Relaxed structures: Ga3Al2As4Sb

One point defect at a time was put into Ga3Al2As4Sb: Al vacancy (next to 4 As); Sb-on-Ga antisite (site 1 of 3). The perfect cell has 30 atoms. Its lattice was held, and the atoms relaxed.

Ga3Al2As4Sb (Cm), relaxed in PBE (VASP):
{"group": "Cm", "cell": {"a": 7.149, "b": 4.127, "c": 17.038, "beta": 98.04}, "sites": [["Al", "2a", 0.1962, 0, 0.589], ["Al", "2a", 0.2984, 0.5, 0.3948], ["As", "2a", 0.0507, 0, 0.1525], ["As", "2a", 0.1526, 0.5, 0.9576], ["As", "2a", 0.3474, 0.5, 0.5425], ["As", "2a", 0.4496, 0, 0.3484], ["Ga", "2a", 0.0017, 0, 0.005], ["Ga", "2a", 0.1039, 0.5, 0.8114], ["Ga", "2a", 0.4, 0, 0.2001], ["Sb", "2a", 0.2496, 0, 0.7486]]}

A neutral Al vacancy (next to 4 As) in Ga3Al2As4Sb (Cm), 30-atom cell, spin-polarized, relaxed in PBE (VASP):
29
Lattice="-6.191 -3.5744 0 6.191 -3.5744 0 2.0637 1.1915 16.8705" pbc="T T T"
As 0.002 -4.768 0.71
As 4.127 -4.763 0.71
As 2.062 -1.193 0.696
Ga 0.001 -4.765 3.192
Ga -2.062 -1.191 3.192
Ga 2.065 -1.191 3.177
Sb -4.12 -2.391 4.295
Sb -0.003 -2.385 4.297
Sb 4.124 -2.372 4.295
Al -4.077 -2.408 7.05
Al -0.04 -2.406 7.049
Al 4.131 -2.326 7.05
As 2.068 -3.573 7.742
As 6.194 -3.571 7.742
As -2.057 -3.571 7.913
Al 2.067 -3.575 10.274
Al 6.192 -3.571 10.274
As -0.102 -4.705 10.913
As -2.062 -1.31 10.913
As 2.156 -1.138 10.918
Ga -0.01 -4.766 13.381
Ga -2.069 -1.2 13.381
Ga 2.064 -1.191 13.384
As -4.128 -2.387 14.246
As 4.123 -2.382 14.246
As -0.01 -2.389 14.252
Ga 2.058 -5.954 16.737
Ga 0.005 -2.38 16.741
Ga 4.128 -2.389 16.737

A neutral Sb-on-Ga antisite (site 1 of 3) in Ga3Al2As4Sb (Cm), 30-atom cell, spin-polarized, relaxed in PBE (VASP):
30
Lattice="-6.191 -3.5744 0 6.191 -3.5744 0 2.0637 1.1915 16.8705" pbc="T T T"
As 0 -4.495 0.796
As -2.305 -1.331 0.813
As 2.298 -1.327 0.796
Ga -0.001 -4.729 3.247
Ga 2.095 -1.211 3.247
Ga -2.1 -1.213 3.262
Sb -4.157 -2.4 4.266
Sb 0.001 -2.358 4.262
Sb 4.149 -2.394 4.262
Al -4.136 -2.388 6.94
Al 0.002 -2.371 6.943
Al 4.139 -2.387 6.943
As -2.062 -3.572 7.703
As 2.067 -3.575 7.703
As 0.004 0.002 7.734
Al -2.07 -3.575 10.185
Al 2.06 -3.579 10.185
Al 0.001 0 10.204
As -0.009 -4.761 10.963
As -2.063 -1.191 10.957
As 2.063 -1.202 10.963
Ga -2.037 -1.176 13.448
Ga -0.019 -4.747 13.452
Ga 2.07 -1.217 13.452
As -4.12 -2.379 14.121
As 0.004 -2.378 14.263
As 4.134 -2.382 14.263
Ga -0.003 -2.379 16.74
Ga 4.129 -2.388 16.74
Sb 2.057 1.188 16.86
